Relaxed structures: Ge2SSe

In a sheet of Ge2SSe, every Ge atom was replaced by Cd, Sn or Pb. Each began in the structure of Ge2SSe, and the atoms and the in-plane lattice relaxed within its symmetry.

A sheet of Sn2SSe, relaxed in PBEsol (VASP):
4
Lattice="4.1342 0 0 0 4.2287 0 0 0 15.6813" pbc="T T F"
Sn 0 0.784 6.457
Se 2.067 3.009 6.535
S 0 0.913 9.018
Sn 2.067 2.736 9.212
